Relaxed structures: Pb4SSe2Te

Biaxial strain was applied to Pb4SSe2Te in the (11-20) plane. Positive strain is tensile. The atoms and the rest of the lattice relaxed, so that the only stress is the imposed one.

Pb4SSe2Te (R3m), relaxed in r2SCANh (our DFT code):
{"group": "R3m", "cell": {"a": 4.389, "c": 42.974}, "sites": [["Pb", "3a", 0, 0, 0.0061], ["Pb", "3a", 0, 0, 0.2467], ["Pb", "3a", 0, 0, 0.4979], ["Pb", "3a", 0, 0, 0.7489], ["S", "3a", 0, 0, 0.3775], ["Se", "3a", 0, 0, 0.1236], ["Se", "3a", 0, 0, 0.8726], ["Te", "3a", 0, 0, 0.6266]]}

Pb4SSe2Te (R3m), relaxed in vdW-DF-C09 (SIESTA):
{"group": "R3m", "cell": {"a": 4.373, "c": 42.818}, "sites": [["Pb", "3a", 0, 0, 0.0063], ["Pb", "3a", 0, 0, 0.2468], ["Pb", "3a", 0, 0, 0.4979], ["Pb", "3a", 0, 0, 0.7487], ["S", "3a", 0, 0, 0.3775], ["Se", "3a", 0, 0, 0.1235], ["Se", "3a", 0, 0, 0.8726], ["Te", "3a", 0, 0, 0.6266]]}

Pb4SSe2Te (R3m), -1.5% biaxial strain in the (11-20) plane, relaxed in HSE06 (our DFT code):
{"group": "Cm", "cell": {"a": 7.483, "b": 4.435, "c": 14.339, "beta": 100.02}, "sites": [["Pb", "2a", 0.0029, 0.5, 0.5062], ["Pb", "2a", 0.252, 0, 0.7534], ["Pb", "2a", 0.2539, 0.5, 0.2598], ["Pb", "2a", 0.4911, 0.5, 0.9814], ["S", "2a", 0.1222, 0.5, 0.8676], ["Se", "2a", 0.1279, 0, 0.3821], ["Se", "2a", 0.3769, 0.5, 0.6293], ["Te", "2a", 0.373, 0, 0.1204]]}

Pb4SSe2Te (R3m), -1.5% biaxial strain in the (11-20) plane, relaxed in PBEsol (our DFT code):
{"group": "Cm", "cell": {"a": 7.402, "b": 4.388, "c": 14.165, "beta": 100.03}, "sites": [["Pb", "2a", 0.0027, 0.5, 0.5065], ["Pb", "2a", 0.2518, 0, 0.7537], ["Pb", "2a", 0.2539, 0.5, 0.2601], ["Pb", "2a", 0.4916, 0.5, 0.9803], ["S", "2a", 0.1222, 0.5, 0.8673], ["Se", "2a", 0.1279, 0, 0.3825], ["Se", "2a", 0.3769, 0.5, 0.6296], ["Te", "2a", 0.373, 0, 0.12]]}

Pb4SSe2Te (R3m), -1.5% biaxial strain in the (11-20) plane, relaxed in r2SCAN (our DFT code):
{"group": "Cm", "cell": {"a": 7.498, "b": 4.445, "c": 14.345, "beta": 100.03}, "sites": [["Pb", "2a", 0.0029, 0.5, 0.5063], ["Pb", "2a", 0.2518, 0, 0.7533], ["Pb", "2a", 0.254, 0.5, 0.26], ["Pb", "2a", 0.4912, 0.5, 0.981], ["S", "2a", 0.1222, 0.5, 0.8673], ["Se", "2a", 0.128, 0, 0.3824], ["Se", "2a", 0.3769, 0.5, 0.6294], ["Te", "2a", 0.373, 0, 0.1203]]}

Pb4SSe2Te (R3m), -1.5% biaxial strain in the (11-20) plane, relaxed in r2SCANh (our DFT code):
{"group": "Cm", "cell": {"a": 7.487, "b": 4.439, "c": 14.329, "beta": 100.03}, "sites": [["Pb", "2a", 0.0029, 0.5, 0.5063], ["Pb", "2a", 0.2519, 0, 0.7533], ["Pb", "2a", 0.254, 0.5, 0.2599], ["Pb", "2a", 0.4911, 0.5, 0.9811], ["S", "2a", 0.1222, 0.5, 0.8674], ["Se", "2a", 0.128, 0, 0.3823], ["Se", "2a", 0.3769, 0.5, 0.6293], ["Te", "2a", 0.373, 0, 0.1203]]}

Pb4SSe2Te (R3m), -1.5% biaxial strain in the (11-20) plane, relaxed in vdW-DF-C09 (SIESTA):
{"group": "Cm", "cell": {"a": 7.462, "b": 4.423, "c": 14.277, "beta": 100.03}, "sites": [["Pb", "2a", 0.0025, 0.5, 0.5064], ["Pb", "2a", 0.2515, 0, 0.7538], ["Pb", "2a", 0.2535, 0.5, 0.2596], ["Pb", "2a", 0.4923, 0.5, 0.9806], ["S", "2a", 0.1223, 0.5, 0.8675], ["Se", "2a", 0.1278, 0, 0.3824], ["Se", "2a", 0.3769, 0.5, 0.6297], ["Te", "2a", 0.3732, 0, 0.12]]}

Pb4SSe2Te (R3m), +1.5% biaxial strain in the (11-20) plane, relaxed in HSE06 (our DFT code):
{"group": "Cm", "cell": {"a": 7.711, "b": 4.344, "c": 14.775, "beta": 100.02}, "sites": [["Pb", "2a", 0.2345, 0.5, 0.245], ["Pb", "2a", 0.241, 0, 0.7389], ["Pb", "2a", 0.4888, 0, 0.4925], ["Pb", "2a", 0.4943, 0.5, 0.0161], ["S", "2a", 0.3889, 0, 0.134], ["Se", "2a", 0.1349, 0, 0.3729], ["Se", "2a", 0.384, 0.5, 0.62], ["Te", "2a", 0.1336, 0.5, 0.8805]]}

Pb4SSe2Te (R3m), +1.5% biaxial strain in the (11-20) plane, relaxed in PBEsol (our DFT code):
{"group": "Cm", "cell": {"a": 7.627, "b": 4.291, "c": 14.596, "beta": 100.03}, "sites": [["Pb", "2a", 0.0037, 0, 0.0188], ["Pb", "2a", 0.2472, 0, 0.74], ["Pb", "2a", 0.2495, 0.5, 0.2465], ["Pb", "2a", 0.4986, 0, 0.4936], ["S", "2a", 0.3774, 0, 0.1326], ["Se", "2a", 0.1242, 0, 0.3708], ["Se", "2a", 0.3732, 0.5, 0.6179], ["Te", "2a", 0.1263, 0.5, 0.8798]]}

Pb4SSe2Te (R3m), +1.5% biaxial strain in the (11-20) plane, relaxed in r2SCAN (our DFT code):
{"group": "Cm", "cell": {"a": 7.727, "b": 4.35, "c": 14.782, "beta": 100.03}, "sites": [["Pb", "2a", 0.2349, 0.5, 0.2448], ["Pb", "2a", 0.2408, 0, 0.7384], ["Pb", "2a", 0.4888, 0, 0.4921], ["Pb", "2a", 0.4949, 0.5, 0.0163], ["S", "2a", 0.3884, 0, 0.1346], ["Se", "2a", 0.1347, 0, 0.373], ["Se", "2a", 0.3838, 0.5, 0.6199], ["Te", "2a", 0.1336, 0.5, 0.8809]]}

Pb4SSe2Te (R3m), +1.5% biaxial strain in the (11-20) plane, relaxed in r2SCANh (our DFT code):
{"group": "Cm", "cell": {"a": 7.716, "b": 4.348, "c": 14.766, "beta": 100.03}, "sites": [["Pb", "2a", 0.2326, 0.5, 0.2464], ["Pb", "2a", 0.2397, 0, 0.7399], ["Pb", "2a", 0.4869, 0, 0.4936], ["Pb", "2a", 0.4934, 0.5, 0.0173], ["S", "2a", 0.3909, 0, 0.1328], ["Se", "2a", 0.1362, 0, 0.3717], ["Se", "2a", 0.3854, 0.5, 0.6186], ["Te", "2a", 0.135, 0.5, 0.8796]]}

Pb4SSe2Te (R3m), +1.5% biaxial strain in the (11-20) plane, relaxed in vdW-DF-C09 (SIESTA):
{"group": "Cm", "cell": {"a": 7.689, "b": 4.325, "c": 14.712, "beta": 100.03}, "sites": [["Pb", "2a", 0.0045, 0, 0.0185], ["Pb", "2a", 0.2472, 0, 0.7406], ["Pb", "2a", 0.2496, 0.5, 0.2463], ["Pb", "2a", 0.4985, 0, 0.4938], ["S", "2a", 0.3772, 0, 0.1323], ["Se", "2a", 0.1238, 0, 0.3706], ["Se", "2a", 0.3729, 0.5, 0.6181], ["Te", "2a", 0.1263, 0.5, 0.8798]]}

Pb4SSe2Te (R3m), +3% biaxial strain in the (11-20) plane, relaxed in HSE06 (our DFT code):
{"group": "Cm", "cell": {"a": 7.825, "b": 4.305, "c": 14.994, "beta": 100.02}, "sites": [["Pb", "2a", 0.2279, 0.5, 0.2449], ["Pb", "2a", 0.2377, 0, 0.739], ["Pb", "2a", 0.4842, 0, 0.4926], ["Pb", "2a", 0.487, 0.5, 0.0153], ["S", "2a", 0.3946, 0, 0.1339], ["Se", "2a", 0.1411, 0, 0.3734], ["Se", "2a", 0.3907, 0.5, 0.6206], ["Te", "2a", 0.1368, 0.5, 0.8803]]}

Pb4SSe2Te (R3m), +3% biaxial strain in the (11-20) plane, relaxed in PBEsol (our DFT code):
{"group": "Cm", "cell": {"a": 7.74, "b": 4.244, "c": 14.812, "beta": 100.03}, "sites": [["Pb", "2a", 0.2365, 0.5, 0.2436], ["Pb", "2a", 0.2414, 0, 0.7375], ["Pb", "2a", 0.4901, 0, 0.4911], ["Pb", "2a", 0.492, 0.5, 0.0154], ["S", "2a", 0.3877, 0, 0.1358], ["Se", "2a", 0.1354, 0, 0.374], ["Se", "2a", 0.3844, 0.5, 0.621], ["Te", "2a", 0.1325, 0.5, 0.8815]]}

Pb4SSe2Te (R3m), +3% biaxial strain in the (11-20) plane, relaxed in r2SCAN (our DFT code):
{"group": "Cm", "cell": {"a": 7.841, "b": 4.309, "c": 15.001, "beta": 100.03}, "sites": [["Pb", "2a", 0.2278, 0.5, 0.2449], ["Pb", "2a", 0.2374, 0, 0.7388], ["Pb", "2a", 0.4839, 0, 0.4924], ["Pb", "2a", 0.4876, 0.5, 0.0158], ["S", "2a", 0.3942, 0, 0.1342], ["Se", "2a", 0.1409, 0, 0.3732], ["Se", "2a", 0.3908, 0.5, 0.6202], ["Te", "2a", 0.1375, 0.5, 0.8805]]}

Pb4SSe2Te (R3m), +3% biaxial strain in the (11-20) plane, relaxed in r2SCANh (our DFT code):
{"group": "Cm", "cell": {"a": 7.83, "b": 4.308, "c": 14.984, "beta": 100.03}, "sites": [["Pb", "2a", 0.2276, 0.5, 0.2457], ["Pb", "2a", 0.2363, 0, 0.7395], ["Pb", "2a", 0.4829, 0, 0.4932], ["Pb", "2a", 0.4874, 0.5, 0.0163], ["S", "2a", 0.3954, 0, 0.1334], ["Se", "2a", 0.1415, 0, 0.3726], ["Se", "2a", 0.3911, 0.5, 0.6196], ["Te", "2a", 0.1378, 0.5, 0.8798]]}

Pb4SSe2Te (R3m), +3% biaxial strain in the (11-20) plane, relaxed in vdW-DF-C09 (SIESTA):
{"group": "Cm", "cell": {"a": 7.803, "b": 4.279, "c": 14.93, "beta": 100.03}, "sites": [["Pb", "2a", 0.2425, 0.5, 0.2444], ["Pb", "2a", 0.244, 0, 0.739], ["Pb", "2a", 0.4935, 0, 0.4921], ["Pb", "2a", 0.4968, 0.5, 0.0165], ["S", "2a", 0.383, 0, 0.1343], ["Se", "2a", 0.1305, 0, 0.3726], ["Se", "2a", 0.3798, 0.5, 0.62], ["Te", "2a", 0.13, 0.5, 0.8811]]}

Pb4SSe2Te (R3m), +3% biaxial strain in the (11-20) plane, other dimensions held, relaxed in HSE06 (our DFT code):
{"group": "Cm", "cell": {"a": 7.825, "b": 4.386, "c": 14.994, "beta": 100.02}, "sites": [["Pb", "2a", 0.2257, 0.5, 0.247], ["Pb", "2a", 0.2362, 0, 0.7408], ["Pb", "2a", 0.482, 0, 0.4946], ["Pb", "2a", 0.4885, 0.5, 0.017], ["S", "2a", 0.3968, 0, 0.1314], ["Se", "2a", 0.1413, 0, 0.3716], ["Se", "2a", 0.391, 0.5, 0.6188], ["Te", "2a", 0.1384, 0.5, 0.8788]]}

Pb4SSe2Te (R3m), +3% biaxial strain in the (11-20) plane, other dimensions held, relaxed in PBEsol (our DFT code):
{"group": "Cm", "cell": {"a": 7.74, "b": 4.339, "c": 14.812, "beta": 100.03}, "sites": [["Pb", "2a", 0.2346, 0.5, 0.2438], ["Pb", "2a", 0.2414, 0, 0.7377], ["Pb", "2a", 0.4893, 0, 0.4913], ["Pb", "2a", 0.4939, 0.5, 0.0157], ["S", "2a", 0.3878, 0, 0.1353], ["Se", "2a", 0.135, 0, 0.3738], ["Se", "2a", 0.3844, 0.5, 0.6209], ["Te", "2a", 0.1335, 0.5, 0.8815]]}

Pb4SSe2Te (R3m), +3% biaxial strain in the (11-20) plane, other dimensions held, relaxed in r2SCAN (our DFT code):
{"group": "Cm", "cell": {"a": 7.841, "b": 4.395, "c": 15.001, "beta": 100.03}, "sites": [["Pb", "2a", 0.2261, 0.5, 0.2466], ["Pb", "2a", 0.2359, 0, 0.7402], ["Pb", "2a", 0.4821, 0, 0.494], ["Pb", "2a", 0.489, 0.5, 0.0172], ["S", "2a", 0.396, 0, 0.1321], ["Se", "2a", 0.1412, 0, 0.3717], ["Se", "2a", 0.391, 0.5, 0.6188], ["Te", "2a", 0.1389, 0.5, 0.8793]]}

Pb4SSe2Te (R3m), +3% biaxial strain in the (11-20) plane, other dimensions held, relaxed in r2SCANh (our DFT code):
{"group": "Cm", "cell": {"a": 7.83, "b": 4.389, "c": 14.984, "beta": 100.03}, "sites": [["Pb", "2a", 0.2256, 0.5, 0.2476], ["Pb", "2a", 0.2351, 0, 0.7412], ["Pb", "2a", 0.481, 0, 0.495], ["Pb", "2a", 0.4885, 0.5, 0.0179], ["S", "2a", 0.3975, 0, 0.131], ["Se", "2a", 0.1416, 0, 0.3709], ["Se", "2a", 0.3913, 0.5, 0.6179], ["Te", "2a", 0.1394, 0.5, 0.8785]]}

Pb4SSe2Te (R3m), +3% biaxial strain in the (11-20) plane, other dimensions held, relaxed in vdW-DF-C09 (SIESTA):
{"group": "Cm", "cell": {"a": 7.803, "b": 4.374, "c": 14.93, "beta": 100.03}, "sites": [["Pb", "2a", 0.2413, 0.5, 0.2446], ["Pb", "2a", 0.2426, 0, 0.7389], ["Pb", "2a", 0.4922, 0, 0.4921], ["Pb", "2a", 0.4975, 0.5, 0.0166], ["S", "2a", 0.3842, 0, 0.1344], ["Se", "2a", 0.1311, 0, 0.3724], ["Se", "2a", 0.3802, 0.5, 0.6199], ["Te", "2a", 0.1309, 0.5, 0.881]]}
